Relaxed structures: PtAl3

Films of PtAl3 with (100) faces were cut to different thicknesses. Each has the bulk's composition, and bare surfaces. The in-plane lattice was held at the bulk's, and all atoms relaxed.

PtAl3 (Pnma), relaxed in PBEsol:
{"group": "Pnma", "cell": {"a": 6.829, "b": 7.635, "c": 4.978}, "sites": [["Al", "4c", 0.0026, 0.25, 0.5672], ["Al", "8d", 0.1699, 0.5517, 0.8502], ["Pt", "4c", 0.1258, 0.25, 0.0484]]}

The (100) surface of PtAl3 (Pnma), 3.4 Å film, relaxed in PBEsol:
8
Lattice="7.6351 0 0 0 4.9778 0 0 0 15.3203" pbc="T T F"
Al 1.909 2.471 6.186
Pt 1.909 4.969 6.726
Al 3.898 3.736 7.521
Al 7.555 3.736 7.521
Al 0.08 1.242 7.799
Al 3.737 1.242 7.799
Pt 5.726 0.008 8.594
Al 5.726 2.507 9.134

The (100) surface of PtAl3 (Pnma), 3.4 Å film, relaxed in r2SCAN (doubtful):
8
Lattice="7.6319 0 0 0 4.9894 0 0 0 15.3203" pbc="T T F"
Al 1.908 2.495 6.208
Pt 1.908 0 6.728
Al 0 1.244 7.659
Al 3.816 1.244 7.659
Al 0 3.746 7.661
Al 3.816 3.746 7.661
Pt 5.724 0 8.593
Al 5.724 2.495 9.112

The (100) surface of PtAl3 (Pnma), 6.8 Å film, relaxed in PBEsol:
16
Lattice="7.6351 0 0 0 4.9778 0 0 0 18.7349" pbc="T T F"
Al 1.909 2.481 6.433
Pt 1.909 4.964 6.92
Al 3.98 3.743 7.632
Al 7.473 3.743 7.632
Al 0.053 1.294 7.982
Al 3.765 1.294 7.982
Pt 5.726 4.937 9.032
Al 5.726 2.432 9.261
Al 1.909 4.921 9.474
Pt 1.909 2.448 9.703
Al 3.87 3.783 10.753
Al 7.582 3.783 10.753
Al 0.162 1.254 11.103
Al 3.655 1.254 11.103
Pt 5.726 2.475 11.815
Al 5.726 4.97 12.302

The (100) surface of PtAl3 (Pnma), 6.8 Å film, relaxed in r2SCAN:
16
Lattice="7.6319 0 0 0 4.9894 0 0 0 18.7349" pbc="T T F"
Al 1.908 2.492 6.446
Pt 1.908 4.986 6.918
Al 3.883 3.73 7.788
Al 7.565 3.73 7.788
Al 3.825 1.275 7.882
Al 7.623 1.275 7.882
Pt 5.724 4.979 9.05
Al 5.724 2.479 9.252
Al 1.908 4.974 9.483
Pt 1.908 2.484 9.685
Al 0.067 1.236 10.947
Al 3.749 1.236 10.947
Al 0.009 3.77 10.853
Al 3.807 3.77 10.853
Pt 5.724 2.491 11.816
Al 5.724 4.987 12.289

The (100) surface of PtAl3 (Pnma), 10.2 Å film, relaxed in PBEsol:
24
Lattice="7.6351 0 0 0 4.9778 0 0 0 22.1495" pbc="T T F"
Al 4.211 3.944 6.76
Al 7.242 3.944 6.76
Al 1.909 2.348 6.905
Pt 1.909 4.846 6.895
Al 5.726 2.044 7.679
Al 0.414 0.786 8.702
Al 3.404 0.786 8.702
Pt 5.726 4.764 8.681
Al 4.2 3.21 9.926
Al 7.253 3.21 9.926
Pt 1.909 2.191 10.179
Al 1.909 4.626 10.983
Al 5.726 0.352 11.167
Pt 5.726 2.787 11.971
Al 0.382 1.768 12.223
Al 3.435 1.768 12.223
Al 4.231 4.192 13.448
Al 7.221 4.192 13.448
Pt 1.909 0.214 13.468
Al 1.909 2.934 14.471
Al 5.726 2.63 15.245
Pt 5.726 0.131 15.254
Al 0.394 1.033 15.39
Al 3.424 1.033 15.39

The (100) surface of PtAl3 (Pnma), 13.7 Å film, relaxed in PBEsol:
32
Lattice="7.6351 0 0 0 4.9778 0 0 0 25.564" pbc="T T F"
Al 4.207 4.06 6.771
Al 7.245 4.06 6.771
Al 1.909 2.475 6.93
Pt 1.909 4.976 6.897
Al 5.726 2.145 7.658
Al 0.41 0.894 8.704
Al 3.407 0.894 8.704
Pt 5.726 4.873 8.669
Al 4.211 3.297 9.914
Al 7.241 3.297 9.914
Pt 1.909 2.29 10.197
Al 1.909 4.712 11.007
Al 5.726 0.398 11.161
Pt 5.726 2.803 11.98
Al 0.39 1.812 12.211
Al 3.427 1.812 12.211
Al 4.208 4.301 13.353
Al 7.245 4.301 13.353
Pt 1.909 0.314 13.584
Al 1.909 2.887 14.403
Al 5.726 2.223 14.557
Pt 5.726 4.779 15.367
Al 0.394 0.808 15.65
Al 3.424 0.808 15.65
Pt 1.909 2.384 16.895
Al 4.228 3.383 16.86
Al 7.225 3.383 16.86
Al 1.909 4.634 17.906
Al 5.726 4.964 18.634
Pt 5.726 2.487 18.667
Al 0.39 1.571 18.793
Al 3.428 1.571 18.793

The (100) surface of PtAl3 (Pnma), 13.7 Å film, relaxed in r2SCAN:
32
Lattice="7.6319 0 0 0 4.9894 0 0 0 25.564" pbc="T T F"
Al 1.908 2.456 6.698
Al 4.175 4.01 6.843
Al 7.273 4.01 6.843
Pt 1.908 4.981 6.822
Al 5.724 2.175 7.733
Al 0.418 0.982 8.598
Al 3.398 0.982 8.598
Pt 5.724 4.895 8.665
Al 4.213 3.335 9.952
Al 7.234 3.335 9.952
Pt 1.908 2.302 10.179
Al 1.908 4.749 10.947
Al 5.724 0.368 11.188
Pt 5.724 2.773 12.006
Al 0.388 1.775 12.192
Al 3.428 1.775 12.192
Al 4.204 4.27 13.372
Al 7.244 4.27 13.372
Pt 1.908 0.279 13.558
Al 1.908 2.863 14.376
Al 5.724 2.255 14.617
Pt 5.724 4.797 15.385
Al 0.397 0.84 15.612
Al 3.418 0.84 15.612
Pt 1.908 2.401 16.899
Al 4.234 3.477 16.966
Al 7.214 3.477 16.966
Al 1.908 4.67 17.831
Al 0.359 1.516 18.721
Al 3.457 1.516 18.721
Pt 5.724 2.486 18.742
Al 5.724 4.951 18.866
